Relaxed structures: Ti2ZnN

The amount of Bi in Ti2ZnN was varied, by putting it in place of one Ti atom in cells of 32 and 8 atoms. In each cell the atoms and the lattice relaxed.

Bi substituting for Ti in Ti2ZnN (P63/mmc), 6.25% Bi, relaxed in r2SCAN:
{"group": "P3m1", "cell": {"a": 6.024, "c": 13.721}, "sites": [["Bi", "1a", 0, 0, 0.648], ["N", "1b", "1/3", "2/3", 0.0039], ["N", "1b", "1/3", "2/3", 0.4934], ["N", "3d", 0.331, 0.1655, 0.0035], ["N", "3d", 0.3518, 0.1759, 0.4794], ["Ti", "1a", 0, 0, 0.9118], ["Ti", "1c", "2/3", "1/3", 0.0886], ["Ti", "1c", "2/3", "1/3", 0.3973], ["Ti", "3d", 0.1651, 0.3303, 0.4109], ["Ti", "3d", 0.1657, 0.3315, 0.0845], ["Ti", "3d", 0.5019, 0.0037, 0.9235], ["Ti", "3d", 0.5058, 0.0115, 0.5715], ["Zn", "1a", 0, 0, 0.2467], ["Zn", "1c", "2/3", "1/3", 0.7518], ["Zn", "3d", 0.0167, 0.5083, 0.2453], ["Zn", "3d", 0.1958, 0.3917, 0.7674]]}

Bi substituting for Ti in Ti2ZnN (P63/mmc), 6.25% Bi, relaxed in PBEsol:
{"group": "P3m1", "cell": {"a": 5.988, "c": 13.605}, "sites": [["Bi", "1a", 0, 0, 0.6449], ["N", "1b", "1/3", "2/3", 0.0039], ["N", "1b", "1/3", "2/3", 0.4933], ["N", "3d", 0.3309, 0.1655, 0.0032], ["N", "3d", 0.35, 0.175, 0.4809], ["Ti", "1a", 0, 0, 0.913], ["Ti", "1c", "2/3", "1/3", 0.0878], ["Ti", "1c", "2/3", "1/3", 0.3988], ["Ti", "3d", 0.1656, 0.3312, 0.411], ["Ti", "3d", 0.1657, 0.3315, 0.0845], ["Ti", "3d", 0.5018, 0.0035, 0.9234], ["Ti", "3d", 0.5046, 0.0092, 0.5714], ["Zn", "1a", 0, 0, 0.2468], ["Zn", "1c", "2/3", "1/3", 0.7506], ["Zn", "3d", 0.0145, 0.5072, 0.2455], ["Zn", "3d", 0.1949, 0.3899, 0.767]]}

Bi substituting for Ti in Ti2ZnN (P63/mmc), 6.25% Bi, relaxed in r2SCAN+SOC:
{"group": "P3m1", "cell": {"a": 6.026, "c": 13.717}, "sites": [["Bi", "1a", 0, 0, 0.6484], ["N", "1b", "1/3", "2/3", 0.0039], ["N", "1b", "1/3", "2/3", 0.4935], ["N", "3d", 0.3311, 0.1655, 0.0036], ["N", "3d", 0.3521, 0.176, 0.4794], ["Ti", "1a", 0, 0, 0.9125], ["Ti", "1c", "2/3", "1/3", 0.0886], ["Ti", "1c", "2/3", "1/3", 0.3969], ["Ti", "3d", 0.1652, 0.3304, 0.4109], ["Ti", "3d", 0.1658, 0.3315, 0.0846], ["Ti", "3d", 0.5019, 0.0038, 0.9234], ["Ti", "3d", 0.5059, 0.0119, 0.5713], ["Zn", "1a", 0, 0, 0.2468], ["Zn", "1c", "2/3", "1/3", 0.7517], ["Zn", "3d", 0.0171, 0.5085, 0.2453], ["Zn", "3d", 0.196, 0.3919, 0.7674]]}

Bi substituting for Ti in Ti2ZnN (P63/mmc), 6.25% Bi, relaxed in HSE06:
{"group": "P3m1", "cell": {"a": 5.998, "c": 13.838}, "sites": [["Bi", "1a", 0, 0, 0.644], ["N", "1b", "1/3", "2/3", 0.0044], ["N", "1b", "1/3", "2/3", 0.4929], ["N", "3d", 0.3309, 0.1655, 0.004], ["N", "3d", 0.3535, 0.1768, 0.4784], ["Ti", "1a", 0, 0, 0.9149], ["Ti", "1c", "2/3", "1/3", 0.0867], ["Ti", "1c", "2/3", "1/3", 0.3978], ["Ti", "3d", 0.1651, 0.3303, 0.412], ["Ti", "3d", 0.1658, 0.3317, 0.0836], ["Ti", "3d", 0.5016, 0.0031, 0.9252], ["Ti", "3d", 0.5058, 0.0116, 0.5697], ["Zn", "1a", 0, 0, 0.2468], ["Zn", "1c", "2/3", "1/3", 0.7523], ["Zn", "3d", 0.0124, 0.5062, 0.245], ["Zn", "3d", 0.1922, 0.3845, 0.7688]]}

Bi substituting for Ti in Ti2ZnN (P63/mmc), 25% Bi, relaxed in r2SCAN:
8
Lattice="3.12 0 0 -1.56 2.702 0 0 0 15.0689" pbc="T T T"
N 0 0 0.161
Ti 1.56 0.901 1.246
Zn 0 1.801 3.41
Ti 1.56 0.901 5.756
N 0 0 6.375
Bi 0 1.801 9.614
Zn 1.56 0.901 12.033
Ti 0 1.801 14.145

Bi substituting for Ti in Ti2ZnN (P63/mmc), 25% Bi, relaxed in PBEsol:
8
Lattice="3.0978 0 0 -1.5489 2.6828 0 0 0 14.7557" pbc="T T T"
N 0 0 0.155
Ti 1.549 0.894 1.226
Zn 0 1.789 3.372
Ti 1.549 0.894 5.68
N 0 0 6.326
Bi 0 1.789 9.311
Zn 1.549 0.894 11.738
Ti 0 1.789 13.836

Bi substituting for Ti in Ti2ZnN (P63/mmc), 25% Bi, relaxed in r2SCAN+SOC:
8
Lattice="3.1213 0 0 -1.5607 2.7031 0 0 0 15.0863" pbc="T T T"
N 0 0 0.162
Ti 1.561 0.901 1.248
Zn 0 1.802 3.41
Ti 1.561 0.901 5.76
N 0 0 6.374
Bi 0 1.802 9.628
Zn 1.561 0.901 12.058
Ti 0 1.802 14.163

Bi substituting for Ti in Ti2ZnN (P63/mmc), 25% Bi, relaxed in HSE06:
8
Lattice="3.1076 0 0 -1.5538 2.6913 0 0 0 15.2469" pbc="T T T"
N 0 0 0.159
Ti 1.554 0.897 1.23
Zn 0 1.794 3.443
Ti 1.554 0.897 5.829
N 0 0 6.432
Bi 0 1.794 9.756
Zn 1.554 0.897 12.183
Ti 0 1.794 14.332
